Computed properties of PdAu6Al (P4/mmm)

This crystal was modelled from CoPt6Al (P4/mmm) by replacing Pt by Au, then replacing Co by Pd.

Method
Structure relaxed by PBEsol in the program VASP. Relaxed separately: the machine-learned potential MACE-MPA-0.

Computing times, on virtual CPUs of a shared Intel Xeon server
Method | k-points | One run
PBEsol (VASP) | 8×8×2 | not given
r2SCAN (VASP) | 8×8×2 | not given
MACE-MPA-0 | n/a | under 1 s on 1 CPU
PBEsol+DMFT (w2dynamics) | 10×10×6 | 11 min on 8 CPUs
One run is the wall time to compute the 16-atom cell from scratch, at fixed geometry with those k-points, plus any analysis of its bands, orbitals and charges, which differs between methods. DMFT's k-points and times are for primitive cells, which can have fewer atoms, and one run covers its bands and all the iterations of its loop.

The density of states is a broadened average over interpolated bands, and can be 20% or more from the value at the Fermi level itself.

Properties
Property | PBEsol | MACE-MPA-0
Formation energy (eV/atom) | −0.172 | −0.146
Volume per atom (Å³) | 16.32 | 17.27
Bulk modulus (GPa) | n/a | 134
Density of states within 0.4 eV of E_F (states/eV per atom) | 0.34 | n/a

It has no band gap in PBEsol. Dynamical mean-field theory (PBEsol+DMFT in w2dynamics; U = 5.1 eV and J = 0.7 eV on Pd d) describes the paramagnet at 600 K. Such results depend on U and J. The paramagnet is a Fermi liquid. It has a mass enhancement of 1.0 and no large unscreened d moment.

Stability
At 0 K, MACE-MPA-0 finds no imaginary vibration in a supercell of 64 atoms.

Structure
The crystal is tetragonal (P4/mmm). Its 16-atom cell in fractional coordinates:
a, b, c = 4.068, 4.068, 15.779 Å; α, β, γ = 90°, 90°, 90°
Al 0 0 0.25
Al 0 0 0.75
Pd 0 0 0
Pd 0 0 0.5
Au 0.5 0.5 0
Au 0.5 0.5 0.25
Au 0 0.5 0.1269
Au 0 0.5 0.3731
Au 0.5 0 0.1269
Au 0.5 0 0.3731
Au 0.5 0.5 0.5
Au 0.5 0.5 0.75
Au 0 0.5 0.6269
Au 0 0.5 0.8731
Au 0.5 0 0.6269
Au 0.5 0 0.8731